Relaxed structures: Ge2Sn2S3Se

Shear strain was applied to Ge2Sn2S3Se between [1-100] and [0001]. The strain is the decrease of the right angle between them, in hundredths of a radian. Indices refer to the conventional cell of the ordered crystal (R3m). Only the atoms relaxed in the strained cells.

Ge2Sn2S3Se (R3m), relaxed in r2SCAN (our DFT code) (doubtful: it relaxed to a cell whose proportions differ from the given one's by over 8%):
{"group": "R3m", "cell": {"a": 3.914, "c": 43.951}, "sites": [["Ge", "3a", 0, 0, 0.0005], ["Ge", "3a", 0, 0, 0.7424], ["S", "3a", 0, 0, 0.1239], ["S", "3a", 0, 0, 0.382], ["S", "3a", 0, 0, 0.8794], ["Se", "3a", 0, 0, 0.6366], ["Sn", "3a", 0, 0, 0.2453], ["Sn", "3a", 0, 0, 0.4899]]}

Ge2Sn2S3Se (R3m), relaxed in HSE06 (our DFT code):
{"group": "R3m", "cell": {"a": 3.938, "c": 42.652}, "sites": [["Ge", "3a", 0, 0, 0.0007], ["Ge", "3a", 0, 0, 0.7429], ["S", "3a", 0, 0, 0.1238], ["S", "3a", 0, 0, 0.3815], ["S", "3a", 0, 0, 0.8788], ["Se", "3a", 0, 0, 0.6356], ["Sn", "3a", 0, 0, 0.2458], ["Sn", "3a", 0, 0, 0.4909]]}

Ge2Sn2S3Se (R3m), relaxed in PBE0 (our DFT code) (doubtful: it relaxed to a cell whose proportions differ from the given one's by over 8%):
{"group": "R3m", "cell": {"a": 3.901, "c": 44.422}, "sites": [["Ge", "3a", 0, 0, 0.0003], ["Ge", "3a", 0, 0, 0.7423], ["S", "3a", 0, 0, 0.1241], ["S", "3a", 0, 0, 0.3822], ["S", "3a", 0, 0, 0.8796], ["Se", "3a", 0, 0, 0.6366], ["Sn", "3a", 0, 0, 0.2451], ["Sn", "3a", 0, 0, 0.4898]]}

Ge2Sn2S3Se (R3m), relaxed in rev-vdW-DF2 (CP2K):
{"group": "R3m", "cell": {"a": 4.028, "c": 41.385}, "sites": [["Ge", "3a", 0, 0, 0.2557], ["Ge", "3a", 0, 0, 0.998], ["S", "3a", 0, 0, 0.1231], ["S", "3a", 0, 0, 0.6197], ["S", "3a", 0, 0, 0.8775], ["Se", "3a", 0, 0, 0.3656], ["Sn", "3a", 0, 0, 0.5074], ["Sn", "3a", 0, 0, 0.7529]]}

Ge2Sn2S3Se (R3m), +1.12% shear strain between [1-100] and [0001], relaxed in PBEsol (our DFT code):
{"group": "Cm", "cell": {"a": 6.817, "b": 3.936, "c": 13.344, "beta": 99.16}, "sites": [["Ge", "2a", 0.0022, 0, 0.989], ["Ge", "2a", 0.2624, 0, 0.7637], ["S", "2a", 0.1172, 0.5, 0.8628], ["S", "2a", 0.1197, 0, 0.3738], ["S", "2a", 0.374, 0.5, 0.6371], ["Se", "2a", 0.3638, 0, 0.0996], ["Sn", "2a", 0.0078, 0.5, 0.519], ["Sn", "2a", 0.2528, 0.5, 0.255]]}

Ge2Sn2S3Se (R3m), +1.12% shear strain between [1-100] and [0001], relaxed in r2SCAN (our DFT code) (doubtful: it relaxed to a cell whose proportions differ from the given one's by over 8%):
{"group": "Cm", "cell": {"a": 6.785, "b": 3.918, "c": 14.732, "beta": 98.19}, "sites": [["Ge", "2a", 0.0003, 0, 0.9987], ["Ge", "2a", 0.2595, 0, 0.7725], ["S", "2a", 0.1173, 0.5, 0.854], ["S", "2a", 0.119, 0, 0.3623], ["S", "2a", 0.3751, 0.5, 0.628], ["Se", "2a", 0.3618, 0, 0.0908], ["Sn", "2a", 0.0115, 0.5, 0.5295], ["Sn", "2a", 0.2555, 0.5, 0.2641]]}

Ge2Sn2S3Se (R3m), +1.12% shear strain between [1-100] and [0001], relaxed in HSE06 (our DFT code) (doubtful: it relaxed to a cell whose proportions differ from the given one's by over 8%):
{"group": "Cm", "cell": {"a": 6.811, "b": 3.932, "c": 14.461, "beta": 98.39}, "sites": [["Ge", "2a", 0.0008, 0, 0.9978], ["Ge", "2a", 0.2602, 0, 0.7716], ["S", "2a", 0.1175, 0.5, 0.8553], ["S", "2a", 0.1187, 0, 0.3634], ["S", "2a", 0.3745, 0.5, 0.6287], ["Se", "2a", 0.3624, 0, 0.0926], ["Sn", "2a", 0.011, 0.5, 0.5279], ["Sn", "2a", 0.2548, 0.5, 0.2627]]}

Ge2Sn2S3Se (R3m), +1.12% shear strain between [1-100] and [0001], relaxed in PBE0 (our DFT code) (doubtful: it relaxed to a cell whose proportions differ from the given one's by over 8%):
{"group": "Cm", "cell": {"a": 6.758, "b": 3.901, "c": 14.945, "beta": 98.02}, "sites": [["Ge", "2a", 0.0004, 0, 0.999], ["Ge", "2a", 0.2596, 0, 0.7728], ["S", "2a", 0.117, 0.5, 0.8534], ["S", "2a", 0.1188, 0, 0.3616], ["S", "2a", 0.375, 0.5, 0.6276], ["Se", "2a", 0.3613, 0, 0.0903], ["Sn", "2a", 0.0119, 0.5, 0.5304], ["Sn", "2a", 0.2559, 0.5, 0.2648]]}

Ge2Sn2S3Se (R3m), +2.25% shear strain between [1-100] and [0001], relaxed in PBEsol (our DFT code):
{"group": "Cm", "cell": {"a": 6.817, "b": 3.936, "c": 13.319, "beta": 98.53}, "sites": [["Ge", "2a", 0.0053, 0, 0.9889], ["Ge", "2a", 0.2666, 0, 0.7636], ["S", "2a", 0.1152, 0.5, 0.8631], ["S", "2a", 0.1169, 0, 0.3739], ["S", "2a", 0.3714, 0.5, 0.6372], ["Se", "2a", 0.3619, 0, 0.0998], ["Sn", "2a", 0.0092, 0.5, 0.5188], ["Sn", "2a", 0.2536, 0.5, 0.2548]]}

Ge2Sn2S3Se (R3m), +2.25% shear strain between [1-100] and [0001], relaxed in r2SCAN (our DFT code) (doubtful: it relaxed to a cell whose proportions differ from the given one's by over 8%):
{"group": "Cm", "cell": {"a": 6.786, "b": 3.918, "c": 14.707, "beta": 97.55}, "sites": [["Ge", "2a", 0.0009, 0, 0.9988], ["Ge", "2a", 0.2616, 0, 0.7725], ["S", "2a", 0.1164, 0.5, 0.8539], ["S", "2a", 0.1173, 0, 0.3624], ["S", "2a", 0.3745, 0.5, 0.6279], ["Se", "2a", 0.3597, 0, 0.091], ["Sn", "2a", 0.0135, 0.5, 0.5294], ["Sn", "2a", 0.2561, 0.5, 0.2641]]}

Ge2Sn2S3Se (R3m), +2.25% shear strain between [1-100] and [0001], relaxed in HSE06 (our DFT code) (doubtful: it relaxed to a cell whose proportions differ from the given one's by over 8%):
{"group": "Cm", "cell": {"a": 6.812, "b": 3.932, "c": 14.436, "beta": 97.75}, "sites": [["Ge", "2a", 0.0023, 0, 0.9979], ["Ge", "2a", 0.2624, 0, 0.7715], ["S", "2a", 0.1163, 0.5, 0.8553], ["S", "2a", 0.1167, 0, 0.3634], ["S", "2a", 0.3732, 0.5, 0.6286], ["Se", "2a", 0.3607, 0, 0.0928], ["Sn", "2a", 0.0126, 0.5, 0.5278], ["Sn", "2a", 0.2558, 0.5, 0.2628]]}

Ge2Sn2S3Se (R3m), +2.25% shear strain between [1-100] and [0001], relaxed in PBE0 (our DFT code) (doubtful: it relaxed to a cell whose proportions differ from the given one's by over 8%):
{"group": "Cm", "cell": {"a": 6.758, "b": 3.901, "c": 14.92, "beta": 97.38}, "sites": [["Ge", "2a", 0.0002, 0, 0.999], ["Ge", "2a", 0.261, 0, 0.7728], ["S", "2a", 0.1162, 0.5, 0.8535], ["S", "2a", 0.1168, 0, 0.3615], ["S", "2a", 0.3755, 0.5, 0.6278], ["Se", "2a", 0.3588, 0, 0.0903], ["Sn", "2a", 0.015, 0.5, 0.5305], ["Sn", "2a", 0.2565, 0.5, 0.2646]]}

Ge2Sn2S3Se (R3m), +3.38% shear strain between [1-100] and [0001], relaxed in PBEsol (our DFT code):
{"group": "Cm", "cell": {"a": 6.818, "b": 3.936, "c": 13.295, "beta": 97.9}, "sites": [["Ge", "2a", 0.0068, 0, 0.9889], ["Ge", "2a", 0.2689, 0, 0.7637], ["S", "2a", 0.1141, 0.5, 0.8631], ["S", "2a", 0.1151, 0, 0.3738], ["S", "2a", 0.3701, 0.5, 0.6372], ["Se", "2a", 0.3604, 0, 0.0998], ["Sn", "2a", 0.0105, 0.5, 0.5187], ["Sn", "2a", 0.2542, 0.5, 0.2547]]}

Ge2Sn2S3Se (R3m), +3.38% shear strain between [1-100] and [0001], relaxed in r2SCAN (our DFT code) (doubtful: it relaxed to a cell whose proportions differ from the given one's by over 8%):
{"group": "Cm", "cell": {"a": 6.787, "b": 3.918, "c": 14.683, "beta": 96.91}, "sites": [["Ge", "2a", 0.0016, 0, 0.9986], ["Ge", "2a", 0.263, 0, 0.7725], ["S", "2a", 0.1153, 0, 0.3624], ["S", "2a", 0.1157, 0.5, 0.854], ["S", "2a", 0.3739, 0.5, 0.6281], ["Se", "2a", 0.3577, 0, 0.0908], ["Sn", "2a", 0.0156, 0.5, 0.5295], ["Sn", "2a", 0.2572, 0.5, 0.2641]]}

Ge2Sn2S3Se (R3m), +3.38% shear strain between [1-100] and [0001], relaxed in HSE06 (our DFT code) (doubtful: it relaxed to a cell whose proportions differ from the given one's by over 8%):
{"group": "Cm", "cell": {"a": 6.812, "b": 3.932, "c": 14.412, "beta": 97.12}, "sites": [["Ge", "2a", 0.0027, 0, 0.998], ["Ge", "2a", 0.2636, 0, 0.7715], ["S", "2a", 0.1153, 0, 0.3634], ["S", "2a", 0.1156, 0.5, 0.8551], ["S", "2a", 0.3723, 0.5, 0.6285], ["Se", "2a", 0.3595, 0, 0.0929], ["Sn", "2a", 0.0143, 0.5, 0.5278], ["Sn", "2a", 0.2567, 0.5, 0.2629]]}

Ge2Sn2S3Se (R3m), +3.38% shear strain between [1-100] and [0001], relaxed in PBE0 (our DFT code) (doubtful: it relaxed to a cell whose proportions differ from the given one's by over 8%):
{"group": "Cm", "cell": {"a": 6.759, "b": 3.901, "c": 14.896, "beta": 96.74}, "sites": [["Ge", "2a", 0.2612, 0, 0.7728], ["Ge", "2a", 0.5, 0.5, 0.9989], ["S", "2a", 0.1156, 0.5, 0.8534], ["S", "2a", 0.116, 0, 0.3616], ["S", "2a", 0.376, 0.5, 0.6278], ["Se", "2a", 0.3567, 0, 0.0901], ["Sn", "2a", 0.017, 0.5, 0.5306], ["Sn", "2a", 0.2575, 0.5, 0.2648]]}

Ge2Sn2S3Se (R3m), +3.38% shear strain between [1-100] and [0001], relaxed in rev-vdW-DF2 (CP2K):
{"group": "Cm", "cell": {"a": 6.98, "b": 4.029, "c": 13.899, "beta": 97.69}, "sites": [["Ge", "2a", 0.0076, 0, 0.9939], ["Ge", "2a", 0.2681, 0, 0.7671], ["S", "2a", 0.1134, 0.5, 0.8594], ["S", "2a", 0.1151, 0, 0.3695], ["S", "2a", 0.3684, 0.5, 0.6327], ["Se", "2a", 0.3608, 0, 0.0972], ["Sn", "2a", 0.0106, 0.5, 0.5219], ["Sn", "2a", 0.2559, 0.5, 0.2585]]}
